Relaxed structures: NbWTe4

Sheets with different numbers of (001) layers were taken from layered NbWTe4, stacked as in the bulk. Indices refer to the conventional cell of the ordered crystal (Pmn21). Each sheet stands free in vacuum, and its atoms and in-plane lattice relaxed.

NbWTe4 (Pmn21), relaxed in LDA (SIESTA):
{"group": "Pmn2_1", "cell": {"a": 3.509, "b": 6.427, "c": 13.277}, "sites": [["Nb", "2a", 0, 0.554, 0.5003], ["Te", "2a", 0, 0.156, 0.4019], ["Te", "2a", 0, 0.3415, 0.849], ["Te", "2a", 0, 0.7009, 0.1144], ["Te", "2a", 0, 0.8182, 0.6648], ["W", "2a", 0, 0.089, 0.0149]]}

A sheet of NbWTe4 (Pmn21), 1 layer, relaxed in LDA (SIESTA):
6
Lattice="3.3275 0 0 0 6.4331 0 0 0 17.1892" pbc="T T F"
Te 0 4.324 6.436
Te 1.664 1.032 7.073
Nb 1.664 3.55 8.52
W 0 5.872 8.681
Te 0 1.9 10.179
Te 1.664 5.195 10.732

A sheet of NbWTe4 (Pmn21), 2 layers, relaxed in LDA (SIESTA):
12
Lattice="3.4448 0 0 0 6.4202 0 0 0 23.7718" pbc="T T F"
Te 0 4.176 6.429
Te 1.722 0.921 7.073
Nb 1.722 3.473 8.476
W 0 5.774 8.653
Te 0 1.825 9.992
Te 1.722 5.163 10.665
Te 1.722 2.251 13.105
Te 0 5.49 13.813
Nb 0 2.958 15.138
W 1.722 0.651 15.315
Te 1.722 4.583 16.748
Te 0 1.257 17.331

A sheet of NbWTe4 (Pmn21), 4 layers, relaxed in PBE+D3(BJ) (GPAW):
24
Lattice="3.4664 0 0 0 6.4572 0 0 0 36.9369" pbc="T T F"
Te 0 4.248 6.482
Te 1.733 0.979 7.123
Nb 1.733 3.534 8.521
W 0 5.865 8.691
Te 0 1.874 10.018
Te 1.733 5.244 10.69
Te 1.733 2.227 13.077
Te 0 5.477 13.778
Nb 0 2.932 15.089
W 1.733 0.608 15.276
Te 1.733 4.587 16.603
Te 0 1.23 17.269
Te 0 4.272 19.666
Te 1.733 1.02 20.368
Nb 1.733 3.569 21.677
W 0 5.892 21.867
Te 0 1.911 23.191
Te 1.733 5.268 23.86
Te 1.733 2.182 26.248
Te 0 5.426 26.955
Nb 0 2.89 28.266
W 1.733 0.556 28.435
Te 1.733 4.532 29.867
Te 0 1.165 30.441

A sheet of NbWTe4 (Pmn21), 4 layers, relaxed in LDA (SIESTA):
24
Lattice="3.4816 0 0 0 6.4222 0 0 0 36.9369" pbc="T T F"
Te 0 4.208 6.377
Te 1.741 0.957 7.026
Nb 1.741 3.517 8.412
W 0 5.816 8.593
Te 0 1.871 9.915
Te 1.741 5.214 10.593
Te 1.741 2.241 13.031
Te 0 5.475 13.734
Nb 0 2.926 15.049
W 1.741 0.63 15.242
Te 1.741 4.565 16.573
Te 0 1.233 17.239
Te 0 4.23 19.697
Te 1.741 0.996 20.399
Nb 1.741 3.548 21.714
W 0 5.843 21.909
Te 0 1.908 23.236
Te 1.741 5.239 23.907
Te 1.741 2.182 26.344
Te 0 5.405 27.056
Nb 0 2.863 28.365
W 1.741 0.562 28.541
Te 1.741 4.486 29.956
Te 0 1.151 30.548
